Relaxed structures: Mn2AsBr

Hydrostatic pressure was applied to Mn2AsBr. The atoms and the lattice relaxed at each pressure.

Mn2AsBr (P3m1), at 1 GPa, spin-polarized, relaxed in rVV10:
{"group": "P3m1", "cell": {"a": 3.948, "c": 6.683}, "sites": [["As", "1b", "1/3", "2/3", 0.4521], ["Br", "1c", "2/3", "1/3", 0.8965], ["Mn", "1b", "1/3", "2/3", 0.0905], ["Mn", "1c", "2/3", "1/3", 0.3109]]}

Mn2AsBr (P3m1), at 2 GPa, spin-polarized, relaxed in rVV10:
{"group": "P3m1", "cell": {"a": 3.89, "c": 6.64}, "sites": [["As", "1b", "1/3", "2/3", 0.457], ["Br", "1c", "2/3", "1/3", 0.8928], ["Mn", "1b", "1/3", "2/3", 0.0926], ["Mn", "1c", "2/3", "1/3", 0.3076]]}

Mn2AsBr (P3m1), at 3 GPa, spin-polarized, relaxed in rVV10:
{"group": "P3m1", "cell": {"a": 3.827, "c": 6.634}, "sites": [["As", "1b", "1/3", "2/3", 0.4612], ["Br", "1c", "2/3", "1/3", 0.8893], ["Mn", "1b", "1/3", "2/3", 0.0955], ["Mn", "1c", "2/3", "1/3", 0.304]]}

Mn2AsBr (P3m1), at 4 GPa, spin-polarized, relaxed in rVV10:
{"group": "P3m1", "cell": {"a": 3.758, "c": 6.659}, "sites": [["As", "1b", "1/3", "2/3", 0.4651], ["Br", "1c", "2/3", "1/3", 0.8859], ["Mn", "1b", "1/3", "2/3", 0.099], ["Mn", "1c", "2/3", "1/3", 0.3]]}
